Relaxed structures: In2BNP2

In In2BNP2, one B atom in 4 was replaced by Si or Ge. All runs used one cell of 24 atoms, in which the atoms and the lattice relaxed.

In2BNP2 (P3m1), relaxed in PBEsol (Quantum ESPRESSO):
{"group": "P3m1", "cell": {"a": 3.598, "c": 9.201}, "sites": [["B", "1b", "1/3", "2/3", 0.2926], ["In", "1a", 0, 0, 0.048], ["In", "1c", "2/3", "1/3", 0.6382], ["N", "1b", "1/3", "2/3", 0.1282], ["P", "1a", 0, 0, 0.7764], ["P", "1c", "2/3", "1/3", 0.3667]]}

Si substituting for B in In2BNP2 (P3m1), 1 in 4, relaxed in PBEsol (Quantum ESPRESSO):
{"group": "P3m1", "cell": {"a": 7.336, "c": 9.187}, "sites": [["B", "3d", 0, 0.5, 0.2896], ["In", "1b", "1/3", "2/3", 0.0529], ["In", "1c", "2/3", "1/3", 0.6359], ["In", "3d", 0.1689, 0.3379, 0.6465], ["In", "3d", 0.3389, 0.1694, 0.0436], ["N", "1a", 0, 0, 0.1143], ["N", "3d", 0.5001, 0.0003, 0.1266], ["P", "1b", "1/3", "2/3", 0.7824], ["P", "1c", "2/3", "1/3", 0.3641], ["P", "3d", 0.1793, 0.3587, 0.3713], ["P", "3d", 0.3366, 0.1683, 0.7707], ["Si", "1a", 0, 0, 0.3058]]}

Ge substituting for B in In2BNP2 (P3m1), 1 in 4, relaxed in PBEsol (Quantum ESPRESSO):
{"group": "P3m1", "cell": {"a": 7.373, "c": 9.175}, "sites": [["B", "3d", 0.0066, 0.5033, 0.2889], ["Ge", "1a", 0, 0, 0.3173], ["In", "1b", "1/3", "2/3", 0.0534], ["In", "1c", "2/3", "1/3", 0.6343], ["In", "3d", 0.17, 0.3401, 0.6474], ["In", "3d", 0.3372, 0.1686, 0.0434], ["N", "1a", 0, 0, 0.1085], ["N", "3d", 0.0003, 0.5002, 0.1254], ["P", "1b", "1/3", "2/3", 0.7842], ["P", "1c", "2/3", "1/3", 0.363], ["P", "3d", 0.187, 0.3739, 0.3725], ["P", "3d", 0.3371, 0.1686, 0.7688]]}
